Relaxed structures: LiLa2RuO6

In LiLa2RuO6, one Ru atom in 4 was replaced by Mn, Co or Re. All runs used one cell of 40 atoms, in which the atoms and the lattice relaxed.

LiLa2RuO6 (C2/m), spin-polarized, not the ground state, relaxed in r2SCAN:
{"group": "C2/m", "cell": {"a": 9.633, "b": 5.494, "c": 5.611, "beta": 125.45}, "sites": [["La", "4i", 0.2487, 0.5, 0.2573], ["Li", "2a", 0, 0, 0], ["O", "4i", 0.2402, 0.5, 0.8254], ["O", "8j", 0.047, 0.2547, 0.3061], ["Ru", "2d", 0, 0.5, 0.5]]}

Mn substituting for Ru in LiLa2RuO6 (C2/m), 1 in 4, spin-polarized, not the ground state, relaxed in r2SCAN:
{"group": "C2/m", "cell": {"a": 11.171, "b": 10.942, "c": 9.565, "beta": 125.49}, "sites": [["La", "4i", 0.1209, 0, 0.2585], ["La", "4i", 0.1307, 0.5, 0.256], ["La", "8j", 0.1185, 0.2435, 0.7449], ["Li", "4f", 0.25, 0.25, 0.5], ["Li", "4i", 0.2492, 0.5, 0.9974], ["Mn", "2c", 0, 0, 0.5], ["O", "4i", 0.1559, 0, 0.7381], ["O", "4i", 0.1617, 0.5, 0.7388], ["O", "8j", 0.0966, 0.1274, 0.9537], ["O", "8j", 0.0973, 0.3725, 0.9548], ["O", "8j", 0.0985, 0.3772, 0.4556], ["O", "8j", 0.0992, 0.1208, 0.4613], ["O", "8j", 0.1609, 0.25, 0.2415], ["Ru", "2d", 0, 0.5, 0.5], ["Ru", "4g", 0, 0.2503, 0]]}

Mn substituting for Ru in LiLa2RuO6 (C2/m), 1 in 4, spin-polarized, not the ground state, relaxed in PBEsol:
{"group": "C2/m", "cell": {"a": 11.109, "b": 10.852, "c": 9.49, "beta": 125.53}, "sites": [["La", "4i", 0.1208, 0, 0.2585], ["La", "4i", 0.1302, 0.5, 0.2559], ["La", "8j", 0.1184, 0.2437, 0.7452], ["Li", "4f", 0.25, 0.25, 0.5], ["Li", "4i", 0.2495, 0.5, 0.9977], ["Mn", "2c", 0, 0, 0.5], ["O", "4i", 0.1564, 0, 0.7386], ["O", "4i", 0.1632, 0.5, 0.7397], ["O", "8j", 0.0963, 0.1269, 0.9522], ["O", "8j", 0.0972, 0.3731, 0.9533], ["O", "8j", 0.0984, 0.3767, 0.4541], ["O", "8j", 0.0991, 0.1211, 0.4608], ["O", "8j", 0.1622, 0.2501, 0.2425], ["Ru", "2d", 0, 0.5, 0.5], ["Ru", "4g", 0, 0.2503, 0]]}

Co substituting for Ru in LiLa2RuO6 (C2/m), 1 in 4, spin-polarized, not the ground state, relaxed in r2SCAN:
{"group": "C2/m", "cell": {"a": 11.149, "b": 10.924, "c": 9.541, "beta": 125.49}, "sites": [["Co", "2c", 0, 0, 0.5], ["La", "4i", 0.12, 0, 0.2583], ["La", "4i", 0.1319, 0.5, 0.2564], ["La", "8j", 0.119, 0.243, 0.7442], ["Li", "4f", 0.25, 0.25, 0.5], ["Li", "4i", 0.2483, 0.5, 0.9938], ["O", "4i", 0.1516, 0, 0.7355], ["O", "4i", 0.1626, 0.5, 0.7391], ["O", "8j", 0.0976, 0.1273, 0.9544], ["O", "8j", 0.0985, 0.3768, 0.455], ["O", "8j", 0.0987, 0.373, 0.9569], ["O", "8j", 0.1004, 0.1199, 0.4656], ["O", "8j", 0.1602, 0.249, 0.2428], ["Ru", "2d", 0, 0.5, 0.5], ["Ru", "4g", 0, 0.2501, 0]]}

Co substituting for Ru in LiLa2RuO6 (C2/m), 1 in 4, spin-polarized, not the ground state, relaxed in PBEsol:
{"group": "C2/m", "cell": {"a": 11.091, "b": 10.829, "c": 9.46, "beta": 125.58}, "sites": [["Co", "2c", 0, 0, 0.5], ["La", "4i", 0.1198, 0, 0.2587], ["La", "4i", 0.1329, 0.5, 0.2575], ["La", "8j", 0.1186, 0.2428, 0.744], ["Li", "4f", 0.25, 0.25, 0.5], ["Li", "4i", 0.2487, 0.5, 0.9943], ["O", "4i", 0.1518, 0, 0.737], ["O", "4i", 0.1637, 0.5, 0.7398], ["O", "8j", 0.0974, 0.127, 0.9535], ["O", "8j", 0.0983, 0.3736, 0.9552], ["O", "8j", 0.0985, 0.3763, 0.454], ["O", "8j", 0.1016, 0.1202, 0.4658], ["O", "8j", 0.1614, 0.2492, 0.2439], ["Ru", "2d", 0, 0.5, 0.5], ["Ru", "4g", 0, 0.2506, 0]]}

Re substituting for Ru in LiLa2RuO6 (C2/m), 1 in 4, spin-polarized, not the ground state, relaxed in r2SCAN:
{"group": "C2/m", "cell": {"a": 11.254, "b": 11.031, "c": 9.608, "beta": 125.65}, "sites": [["La", "4i", 0.1135, 0.5, 0.246], ["La", "4i", 0.1217, 0, 0.2461], ["La", "8j", 0.1235, 0.2563, 0.7556], ["Li", "4f", 0.25, 0.25, 0.5], ["Li", "4i", 0.2487, 0, 0.9987], ["O", "4i", 0.1579, 0, 0.7315], ["O", "4i", 0.1633, 0.5, 0.7436], ["O", "8j", 0.0945, 0.1215, 0.4518], ["O", "8j", 0.0967, 0.3775, 0.4513], ["O", "8j", 0.0983, 0.1266, 0.9522], ["O", "8j", 0.0993, 0.3741, 0.9557], ["O", "8j", 0.1639, 0.2495, 0.2414], ["Re", "2c", 0, 0, 0.5], ["Ru", "2d", 0, 0.5, 0.5], ["Ru", "4g", 0, 0.2495, 0]]}

Re substituting for Ru in LiLa2RuO6 (C2/m), 1 in 4, spin-polarized, not the ground state, relaxed in PBEsol:
{"group": "C2/m", "cell": {"a": 11.181, "b": 10.918, "c": 9.535, "beta": 125.47}, "sites": [["La", "4i", 0.1112, 0.5, 0.2442], ["La", "4i", 0.1212, 0, 0.2422], ["La", "8j", 0.1257, 0.259, 0.7579], ["Li", "4f", 0.25, 0.25, 0.5], ["Li", "4i", 0.2478, 0, 0.9951], ["O", "4i", 0.1608, 0, 0.7331], ["O", "4i", 0.164, 0.5, 0.7452], ["O", "8j", 0.0923, 0.1207, 0.4515], ["O", "8j", 0.0966, 0.3759, 0.4492], ["O", "8j", 0.0995, 0.1254, 0.953], ["O", "8j", 0.1004, 0.3745, 0.9567], ["O", "8j", 0.1646, 0.2471, 0.2432], ["Re", "2c", 0, 0, 0.5], ["Ru", "2d", 0, 0.5, 0.5], ["Ru", "4g", 0, 0.249, 0]]}
